Relaxed structures: Ni4RhAl5

In Ni4RhAl5, a fraction x of the Rh atoms was replaced by Cu. Every composition used one cell of 20 atoms with 2 of these sites, and the atoms and the lattice relaxed.

Ni8CuRhAl10 (I4/mmm), relaxed in PBEsol (VASP):
{"group": "I4/mmm", "cell": {"a": 4.061, "c": 29.118}, "sites": [["Al", "4d", 0, 0.5, 0.25], ["Al", "8g", 0, 0.5, 0.054], ["Al", "8g", 0, 0.5, 0.152], ["Cu", "2a", 0, 0, 0], ["Ni", "4e", 0, 0, 0.1036], ["Ni", "4e", 0, 0, 0.201], ["Ni", "4e", 0, 0, 0.2988], ["Ni", "4e", 0, 0, 0.3978], ["Rh", "2b", 0, 0, 0.5]]}

Ni4CuAl5 (P4/mmm), relaxed in r2SCAN (VASP):
{"group": "P4/mmm", "cell": {"a": 2.877, "c": 14.419}, "sites": [["Al", "1d", 0.5, 0.5, 0.5], ["Al", "2h", 0.5, 0.5, 0.1069], ["Al", "2h", 0.5, 0.5, 0.3029], ["Cu", "1a", 0, 0, 0], ["Ni", "2g", 0, 0, 0.2032], ["Ni", "2g", 0, 0, 0.4011]]}

Ni4CuAl5 (P4/mmm), relaxed in PBEsol (VASP):
{"group": "P4/mmm", "cell": {"a": 2.878, "c": 14.426}, "sites": [["Al", "1d", 0.5, 0.5, 0.5], ["Al", "2h", 0.5, 0.5, 0.1069], ["Al", "2h", 0.5, 0.5, 0.3029], ["Cu", "1a", 0, 0, 0], ["Ni", "2g", 0, 0, 0.2032], ["Ni", "2g", 0, 0, 0.401]]}
